Crystal record: InGa4PSb4 (I-4)

This crystal was built from InAl4PSb4 (I-4; itself made from AlSb by substitution) by replacing Al by Ga.

The geometry is from HSE06 (VASP, 520 eV cutoff) under symmetry constraints. Single-point runs followed with G0W0@HSE06 (VASP).

Computing times, on virtual CPUs of a shared AMD EPYC server
Method | k-points | One run
HSE06 (VASP) | 3×3×3 | 6.6 min on 16 CPUs
r2SCAN (VASP) | 5×5×5 | 5.5 min on 1 CPU
mBJ (VASP) | 5×5×5 | 4.6 min on 1 CPU
SCAN+rVV10 (VASP) | 5×5×5 | 3.6 min on 4 CPUs
r2SCAN0 (VASP) | 3×3×3 | 2.9 min on 16 CPUs
G0W0@HSE06 (VASP) | 2×2×2 | 16 min on 16 CPUs
evGW0@r2SCAN (VASP) | 2×2×2 | 12 min on 16 CPUs
One run is the wall time to compute the 10-atom cell from scratch, at fixed geometry with those k-points, plus any analysis of its bands, orbitals and charges, which differs between methods. Semilocal runs correct the energies, forces and stresses of HSE06 (VASP) for a coarse k-mesh, and a single run's time leaves them out.

The G0W0@HSE06 gap is rough, as its basis and k-mesh aren't fully converged. Spin-orbit coupling is left out of the properties listed below, though the crystal holds Sb. The formation energy's elemental references include orthorhombic P. The HSE06 k-mesh is coarse, which can put its gap about 0.05 eV off.

Band gap (eV): HSE06 gives 0.86, G0W0@HSE06 gives 1.11
Formation energy (eV/atom): HSE06 gives −0.259
Volume per atom (Å³): HSE06 gives 27.97

In HSE06 the gap is direct; the valence edge is mainly Sb p; the conduction edge is mainly Ga s and Sb s. The self-consistent evGW0@r2SCAN in the program VASP gives a band gap of 1.03 eV. PBEsol+SOC in the program GPAW disagrees on the band gap, giving 0.00 eV. Local-orbital PBEsol+D3 in the program GPAW disagrees on the band gap, giving 0.12 eV.

At 0 K, PBEsol in the program VASP finds no imaginary vibration at the zone centre.

The crystal is tetragonal (I-4). Its primitive cell in POSCAR format:
InGa4PSb4
1.0
-4.7965 4.7965 3.0388
4.7965 -4.7965 3.0388
4.7965 4.7965 -3.0388
Ga P In Sb
4 1 1 4
Direct
0.8393 0.6154 0.4092
0.3846 0.7938 0.2239
0.5699 0.1607 0.7761
0.2062 0.4301 0.5908
0.25 0.75 0.5
0 0 0
0.4776 0.1581 0.1075
0.0505 0.3701 0.8925
0.6299 0.5224 0.6804
0.8419 0.9495 0.3196